Relaxed structures: GaAl3As4

In GaAl3As4, a fraction x of the Ga atoms was replaced by In. Every composition used one cell of 16 atoms with 2 of these sites, and the atoms and the lattice relaxed.

InGaAl6As8 (Imm2), relaxed in PBEsol (VASP):
{"group": "Imm2", "cell": {"a": 8.102, "b": 8.108, "c": 11.448}, "sites": [["Al", "2a", 0, 0, 0.4996], ["Al", "2b", 0, 0.5, 0.4998], ["Al", "8e", 0.2493, 0.2497, 0.25], ["As", "4c", 0.2394, 0, 0.6304], ["As", "4c", 0.25, 0.5, 0.625], ["As", "4d", 0, 0.2401, 0.8698], ["As", "4d", 0, 0.25, 0.3751], ["Ga", "2a", 0, 0, 0], ["In", "2b", 0, 0.5, 0.0003]]}

InAl3As4 (Amm2), relaxed in PBEsol (VASP):
{"group": "Amm2", "cell": {"a": 4.087, "b": 8.177, "c": 11.558}, "sites": [["Al", "2b", 0.5, 0, 0.5002], ["Al", "4d", 0, 0.249, 0.7501], ["As", "2a", 0, 0, 0.1358], ["As", "2a", 0, 0, 0.6249], ["As", "4e", 0.5, 0.2397, 0.3698], ["In", "2b", 0.5, 0, 0.9993]]}
